Cs2Li2NiPdSe4 (Pmm2)

Cs2Li2NiPdSe4 was modelled from CsKPdSe2 (Imm2) by replacing K by Tl, then making a 1 + 1 superlattice of Pd and Ni (010) planes (on the ordered crystal's own axes), then replacing Tl by Li.

r2SCAN: meta-GGA DFT (our DFT code), gave the structure
HSE06: hybrid DFT (our DFT code), relaxed for itself
PBEsol: plane-wave DFT (our DFT code), relaxed for itself

Computing times, on virtual CPUs of a shared AMD EPYC server
Method | k-points | One run
r2SCAN (our DFT code) | 7×3×3 | 81 s on 1 CPU
r2SCAN (GPAW) | 7×3×3 | not given
PBEsol (our DFT code) | 7×3×3 | 42 s on 1 CPU
r2SCAN+rVV10 (our DFT code) | 7×3×3 | 54 s on 1 CPU
MGGAC (VASP) | 7×3×3 | not given
CAM-B3LYP (VASP) | 4×2×2 | not given
HSE06 (our DFT code) | 4×2×2 | 2.1 min on 1 CPU
One run is the wall time to compute the 10-atom cell from scratch, at fixed geometry with those k-points, plus any analysis of its bands, orbitals and charges, which differs between methods. Semilocal runs correct the energies, forces and stresses of HSE06 (our DFT code) for a coarse k-mesh, and a single run's time leaves them out.

A machine-learned potential finds that this structure, once disturbed, distorts and gains at least 105 meV per atom. The properties listed below are for a state with no moment on Ni. The HSE06 k-mesh is coarse, which can put its gap about 0.1 eV off.

Band gap (eV): r2SCAN gives 0.69, HSE06 gives 1.63, PBEsol gives 0.37
Formation energy (eV/atom): r2SCAN gives −0.842, HSE06 gives −0.877, PBEsol gives −0.716
Volume per atom (Å³): r2SCAN gives 29.84, HSE06 gives 30.19, PBEsol gives 28.26
Harmonic-mean electron mass (m_e): r2SCAN gives 0.697, HSE06 gives 0.623, PBEsol gives 0.636
Harmonic-mean hole mass (m_e): HSE06 gives 0.98

In r2SCAN the gap is indirect; the valence edge is mainly Ni d; the conduction edge is mainly Se p and Pd d. CAM-B3LYP typically makes a semiconductor's gap 2.5 eV too wide. The hybrid CAM-B3LYP in the program VASP disagrees on the band gap, giving 4.05 eV.

At 0 K, PBEsol finds it unstable, with imaginary vibration at the zone centre (down to 44i cm⁻¹).

The crystal is orthorhombic, Pmm2 (No. 25), with a = 3.692 Å, b = 8.175 Å, c = 9.887 Å. Its sites are Li 1a (0, 0, 0.459), 1d (1/2, 1/2, 0.980); Se 2g (0, 0.186, 0.661), 2h (1/2, 0.296, 0.173); Ni 1c (1/2, 0, 0.660); Pd 1b (0, 1/2, 0.175); Cs 1a (0, 0, 0.989), 1d (1/2, 1/2, 0.501).